Relaxed structures: TiTe2

Sheets with different numbers of (0001) layers were taken from layered TiTe2, stacked as in the bulk. Each sheet stands free in vacuum, and its atoms and in-plane lattice relaxed.

A sheet of TiTe2 (P-3m1), 3 layers, relaxed in PBE+D3(BJ):
9
Lattice="3.6863 0 0 -1.8431 3.1924 0 0 0 29.226" pbc="T T F"
Te 1.843 1.064 6.413
Ti 0 0 8.18
Te 0 2.128 9.913
Te 1.843 1.064 12.874
Ti 0 0 14.613
Te 0 2.128 16.352
Te 1.843 1.064 19.313
Ti 0 0 21.046
Te 0 2.128 22.813

A sheet of TiTe2 (P-3m1), 5 layers, relaxed in PBE+D3(BJ):
15
Lattice="3.6933 0 0 -1.8467 3.1985 0 0 0 41.991" pbc="T T F"
Te 1.847 1.066 6.436
Ti 0 0 8.196
Te 0 2.132 9.928
Te 1.847 1.066 12.873
Ti 0 0 14.605
Te 0 2.132 16.34
Te 1.847 1.066 19.263
Ti 0 0 20.995
Te 0 2.132 22.728
Te 1.847 1.066 25.651
Ti 0 0 27.386
Te 0 2.132 29.118
Te 1.847 1.066 32.063
Ti 0 0 33.795
Te 0 2.132 35.555
